Relaxed structures: LaNi6Si4

In LaNi6Si4, one Si atom in 12 (9-fold site) was replaced by Ga, In or Bi. All runs used one cell of 33 atoms, in which the atoms and the lattice relaxed.

LaNi6Si4 (P-6m2), relaxed in HSE06:
{"group": "P-6m2", "cell": {"a": 6.612, "c": 3.759}, "sites": [["La", "1a", 0, 0, 0], ["Ni", "3j", 0.5352, 0.0704, 0], ["Ni", "3k", 0.2064, 0.4129, 0.5], ["Si", "1c", "1/3", "2/3", 0], ["Si", "3k", 0.4031, 0.2015, 0.5]]}

LaNi6Si4 (P-6m2), relaxed in HSE12s:
{"group": "P-6m2", "cell": {"a": 6.586, "c": 3.764}, "sites": [["La", "1a", 0, 0, 0], ["Ni", "3j", 0.5352, 0.0705, 0], ["Ni", "3k", 0.2065, 0.4131, 0.5], ["Si", "1c", "1/3", "2/3", 0], ["Si", "3k", 0.4053, 0.2026, 0.5]]}

Ga substituting for Si (9-fold site) in LaNi6Si4 (P-6m2), 1 in 12, relaxed in r2SCAN:
{"group": "R32", "cell": {"a": 11.488, "c": 11.335}, "sites": [["Ga", "3a", 0, 0, 0], ["La", "9d", 0, 0.6683, 0], ["Ni", "9d", 0, 0.2084, 0], ["Ni", "9e", 0, 0.8734, 0.5], ["Ni", "18f", 0.0003, 0.8722, 0.8277], ["Ni", "18f", 0.0014, 0.2018, 0.334], ["Si", "6c", 0, 0, 0.3353], ["Si", "9e", 0, 0.464, 0.5], ["Si", "18f", 0.0001, 0.4649, 0.8339]]}

Ga substituting for Si (9-fold site) in LaNi6Si4 (P-6m2), 1 in 12, relaxed in PBEsol:
{"group": "R32", "cell": {"a": 11.453, "c": 11.263}, "sites": [["Ga", "3a", 0, 0, 0], ["La", "9d", 0, 0.6683, 0], ["Ni", "9d", 0, 0.2082, 0], ["Ni", "9e", 0, 0.873, 0.5], ["Ni", "18f", 0.0003, 0.8718, 0.8279], ["Ni", "18f", 0.0013, 0.2021, 0.3339], ["Si", "6c", 0, 0, 0.3353], ["Si", "9e", 0, 0.4653, 0.5], ["Si", "18f", 0.0001, 0.4662, 0.8338]]}

Ga substituting for Si (9-fold site) in LaNi6Si4 (P-6m2), 1 in 12, relaxed in r2SCAN+rVV10:
{"group": "R32", "cell": {"a": 11.456, "c": 11.302}, "sites": [["Ga", "3a", 0, 0, 0], ["La", "9d", 0, 0.6683, 0], ["Ni", "9d", 0, 0.2081, 0], ["Ni", "9e", 0, 0.8733, 0.5], ["Ni", "18f", 0.0003, 0.8721, 0.8279], ["Ni", "18f", 0.0013, 0.2018, 0.3339], ["Si", "6c", 0, 0, 0.3353], ["Si", "9e", 0, 0.4642, 0.5], ["Si", "18f", 0.0001, 0.465, 0.8339]]}

Ga substituting for Si (9-fold site) in LaNi6Si4 (P-6m2), 1 in 12, relaxed in HSE06:
{"group": "R32", "cell": {"a": 11.486, "c": 11.305}, "sites": [["Ga", "3a", 0, 0, 0], ["La", "9d", 0, 0.6685, 0], ["Ni", "9d", 0, 0.209, 0], ["Ni", "9e", 0, 0.8731, 0.5], ["Ni", "18f", 0.0004, 0.8715, 0.8271], ["Ni", "18f", 0.0016, 0.2017, 0.3339], ["Si", "6c", 0, 0, 0.3357], ["Si", "9e", 0, 0.4642, 0.5], ["Si", "18f", 0.0001, 0.4654, 0.166]]}

In substituting for Si (9-fold site) in LaNi6Si4 (P-6m2), 1 in 12, relaxed in r2SCAN:
{"group": "R32", "cell": {"a": 11.541, "c": 11.444}, "sites": [["In", "3a", 0, 0, 0], ["La", "9d", 0, 0.6713, 0], ["Ni", "9d", 0, 0.2187, 0], ["Ni", "9e", 0, 0.873, 0.5], ["Ni", "18f", 0.001, 0.8702, 0.8182], ["Ni", "18f", 0.0038, 0.2021, 0.336], ["Si", "6c", 0, 0, 0.3388], ["Si", "9e", 0, 0.4632, 0.5], ["Si", "18f", 0.0003, 0.4654, 0.8355]]}

In substituting for Si (9-fold site) in LaNi6Si4 (P-6m2), 1 in 12, relaxed in PBEsol:
{"group": "R32", "cell": {"a": 11.504, "c": 11.367}, "sites": [["In", "3a", 0, 0, 0], ["La", "9d", 0, 0.6711, 0], ["Ni", "9d", 0, 0.2179, 0], ["Ni", "9e", 0, 0.8725, 0.5], ["Ni", "18f", 0.001, 0.8698, 0.8184], ["Ni", "18f", 0.0035, 0.2023, 0.3357], ["Si", "6c", 0, 0, 0.3388], ["Si", "9e", 0, 0.4644, 0.5], ["Si", "18f", 0.0003, 0.4667, 0.8352]]}

In substituting for Si (9-fold site) in LaNi6Si4 (P-6m2), 1 in 12, relaxed in r2SCAN+rVV10:
{"group": "R32", "cell": {"a": 11.508, "c": 11.41}, "sites": [["In", "3a", 0, 0, 0], ["La", "9d", 0, 0.6712, 0], ["Ni", "9d", 0, 0.2183, 0], ["Ni", "9e", 0, 0.873, 0.5], ["Ni", "18f", 0.001, 0.8701, 0.8185], ["Ni", "18f", 0.0036, 0.202, 0.3359], ["Si", "6c", 0, 0, 0.3387], ["Si", "9e", 0, 0.4633, 0.5], ["Si", "18f", 0.0003, 0.4655, 0.8354]]}

In substituting for Si (9-fold site) in LaNi6Si4 (P-6m2), 1 in 12, relaxed in HSE06:
{"group": "R32", "cell": {"a": 11.539, "c": 11.413}, "sites": [["In", "3a", 0, 0, 0], ["La", "9d", 0, 0.6716, 0], ["Ni", "9d", 0, 0.2194, 0], ["Ni", "9e", 0, 0.8726, 0.5], ["Ni", "18f", 0.0013, 0.8697, 0.8176], ["Ni", "18f", 0.0041, 0.202, 0.3364], ["Si", "6c", 0, 0, 0.3392], ["Si", "9e", 0, 0.4631, 0.5], ["Si", "18f", 0.0005, 0.4658, 0.8358]]}

Bi substituting for Si (9-fold site) in LaNi6Si4 (P-6m2), 1 in 12, relaxed in r2SCAN:
{"group": "R32", "cell": {"a": 11.564, "c": 11.52}, "sites": [["Bi", "3b", 0, 0, 0.5], ["La", "9e", 0, 0.6713, 0.5], ["Ni", "9d", 0, 0.8728, 0], ["Ni", "9e", 0, 0.2214, 0.5], ["Ni", "18f", 0.0011, 0.8696, 0.3148], ["Ni", "18f", 0.0042, 0.2025, 0.8371], ["Si", "6c", 0, 0, 0.1599], ["Si", "9d", 0, 0.4632, 0], ["Si", "18f", 0.0001, 0.4654, 0.6638]]}

Bi substituting for Si (9-fold site) in LaNi6Si4 (P-6m2), 1 in 12, relaxed in PBEsol:
{"group": "R32", "cell": {"a": 11.524, "c": 11.442}, "sites": [["Bi", "3b", 0, 0, 0.5], ["La", "9e", 0, 0.6711, 0.5], ["Ni", "9d", 0, 0.8723, 0], ["Ni", "9e", 0, 0.2203, 0.5], ["Ni", "18f", 0.001, 0.8692, 0.3153], ["Ni", "18f", 0.0038, 0.2027, 0.8367], ["Si", "6c", 0, 0, 0.16], ["Si", "9d", 0, 0.4644, 0], ["Si", "18f", 0.0003, 0.4668, 0.6641]]}

Bi substituting for Si (9-fold site) in LaNi6Si4 (P-6m2), 1 in 12, relaxed in r2SCAN+rVV10:
{"group": "R32", "cell": {"a": 11.529, "c": 11.487}, "sites": [["Bi", "3a", 0, 0, 0], ["La", "9d", 0, 0.6713, 0], ["Ni", "9d", 0, 0.221, 0], ["Ni", "9e", 0, 0.8727, 0.5], ["Ni", "18f", 0.001, 0.8696, 0.8152], ["Ni", "18f", 0.0041, 0.2024, 0.337], ["Si", "6c", 0, 0, 0.34], ["Si", "9e", 0, 0.4633, 0.5], ["Si", "18f", 0.0002, 0.4656, 0.1638]]}

Bi substituting for Si (9-fold site) in LaNi6Si4 (P-6m2), 1 in 12, relaxed in HSE06:
{"group": "R32", "cell": {"a": 11.55, "c": 11.492}, "sites": [["Bi", "3a", 0, 0, 0], ["La", "9d", 0, 0.6716, 0], ["Ni", "9d", 0, 0.2217, 0], ["Ni", "9e", 0, 0.8722, 0.5], ["Ni", "18f", 0.0015, 0.8699, 0.8153], ["Ni", "18f", 0.0045, 0.2024, 0.3383], ["Si", "6c", 0, 0, 0.3399], ["Si", "9e", 0, 0.4634, 0.5], ["Si", "18f", 0.0006, 0.4658, 0.8368]]}

Bi substituting for Si (9-fold site) in LaNi6Si4 (P-6m2), 1 in 12, relaxed in HSE12s:
{"group": "R32", "cell": {"a": 11.512, "c": 11.5}, "sites": [["Bi", "3b", 0, 0, 0.5], ["La", "9e", 0, 0.6722, 0.5], ["Ni", "9d", 0, 0.8722, 0], ["Ni", "9e", 0, 0.2229, 0.5], ["Ni", "18f", 0.0023, 0.8707, 0.3145], ["Ni", "18f", 0.0049, 0.2023, 0.8391], ["Si", "6c", 0, 0, 0.1596], ["Si", "9d", 0, 0.4625, 0], ["Si", "18f", 0.0014, 0.4653, 0.3374]]}
